Relaxed structures: W6PtRh

Hydrostatic pressure was applied to W6PtRh. The atoms and the lattice relaxed at each pressure.

W6PtRh (P4/mmm), at 1.5 GPa, relaxed in r2SCAN (VASP):
{"group": "P4/mmm", "cell": {"a": 3.955, "c": 7.91}, "sites": [["Pt", "1a", 0, 0, 0], ["Rh", "1b", 0, 0, 0.5], ["W", "1c", 0.5, 0.5, 0], ["W", "1d", 0.5, 0.5, 0.5], ["W", "4i", 0, 0.5, 0.2517]]}

W6PtRh (P4/mmm), at 1.5 GPa, relaxed in PBEsol (VASP):
{"group": "P4/mmm", "cell": {"a": 3.937, "c": 7.861}, "sites": [["Pt", "1a", 0, 0, 0], ["Rh", "1b", 0, 0, 0.5], ["W", "1c", 0.5, 0.5, 0], ["W", "1d", 0.5, 0.5, 0.5], ["W", "4i", 0, 0.5, 0.2517]]}

W6PtRh (P4/mmm), at 3 GPa, relaxed in r2SCAN (VASP):
{"group": "P4/mmm", "cell": {"a": 3.949, "c": 7.897}, "sites": [["Pt", "1a", 0, 0, 0], ["Rh", "1b", 0, 0, 0.5], ["W", "1c", 0.5, 0.5, 0], ["W", "1d", 0.5, 0.5, 0.5], ["W", "4i", 0, 0.5, 0.2517]]}

W6PtRh (P4/mmm), at 3 GPa, relaxed in PBEsol (VASP):
{"group": "P4/mmm", "cell": {"a": 3.931, "c": 7.849}, "sites": [["Pt", "1a", 0, 0, 0], ["Rh", "1b", 0, 0, 0.5], ["W", "1c", 0.5, 0.5, 0], ["W", "1d", 0.5, 0.5, 0.5], ["W", "4i", 0, 0.5, 0.2517]]}

W6PtRh (P4/mmm), at 4.5 GPa, relaxed in r2SCAN (VASP):
{"group": "P4/mmm", "cell": {"a": 3.944, "c": 7.885}, "sites": [["Pt", "1a", 0, 0, 0], ["Rh", "1b", 0, 0, 0.5], ["W", "1c", 0.5, 0.5, 0], ["W", "1d", 0.5, 0.5, 0.5], ["W", "4i", 0, 0.5, 0.2517]]}

W6PtRh (P4/mmm), at 4.5 GPa, relaxed in PBEsol (VASP):
{"group": "P4/mmm", "cell": {"a": 3.925, "c": 7.837}, "sites": [["Pt", "1a", 0, 0, 0], ["Rh", "1b", 0, 0, 0.5], ["W", "1c", 0.5, 0.5, 0], ["W", "1d", 0.5, 0.5, 0.5], ["W", "4i", 0, 0.5, 0.2517]]}
